Relaxed structures: La3FeAl2O9

In La3FeAl2O9, every Fe atom was replaced by Ti, Ru or Bi. Each began in the structure of La3FeAl2O9, and the atoms and the lattice relaxed within its symmetry.

La3FeAl2O9 (P4/mmm), spin-polarized, relaxed in PBEsol (VASP):
{"group": "P4/mmm", "cell": {"a": 3.775, "c": 11.387}, "sites": [["Al", "2g", 0, 0, 0.3353], ["Fe", "1a", 0, 0, 0], ["La", "1d", 0.5, 0.5, 0.5], ["La", "2h", 0.5, 0.5, 0.1665], ["O", "1b", 0, 0, 0.5], ["O", "2f", 0, 0.5, 0], ["O", "2g", 0, 0, 0.1698], ["O", "4i", 0, 0.5, 0.3345]]}

La3TiAl2O9 (P4/mmm), spin-polarized, relaxed in PBEsol (VASP):
{"group": "P4/mmm", "cell": {"a": 3.823, "c": 11.464}, "sites": [["Al", "2g", 0, 0, 0.3377], ["La", "1d", 0.5, 0.5, 0.5], ["La", "2h", 0.5, 0.5, 0.173], ["O", "1b", 0, 0, 0.5], ["O", "2f", 0, 0.5, 0], ["O", "2g", 0, 0, 0.175], ["O", "4i", 0, 0.5, 0.3365], ["Ti", "1a", 0, 0, 0]]}

La3RuAl2O9 (P4/mmm), spin-polarized, unstable to distortion according to a learned potential, relaxed in PBEsol (VASP):
{"group": "P4/mmm", "cell": {"a": 3.831, "c": 11.444}, "sites": [["Al", "2g", 0, 0, 0.3381], ["La", "1d", 0.5, 0.5, 0.5], ["La", "2h", 0.5, 0.5, 0.1701], ["O", "1b", 0, 0, 0.5], ["O", "2f", 0, 0.5, 0], ["O", "2g", 0, 0, 0.1757], ["O", "4i", 0, 0.5, 0.3369], ["Ru", "1a", 0, 0, 0]]}

La3BiAl2O9 (P4/mmm), unstable to distortion according to a learned potential, relaxed in PBEsol (VASP):
{"group": "P4/mmm", "cell": {"a": 4.045, "c": 11.773}, "sites": [["Al", "2g", 0, 0, 0.3478], ["Bi", "1a", 0, 0, 0], ["La", "1d", 0.5, 0.5, 0.5], ["La", "2h", 0.5, 0.5, 0.2001], ["O", "1b", 0, 0, 0.5], ["O", "2f", 0, 0.5, 0], ["O", "2g", 0, 0, 0.1943], ["O", "4i", 0, 0.5, 0.3452]]}
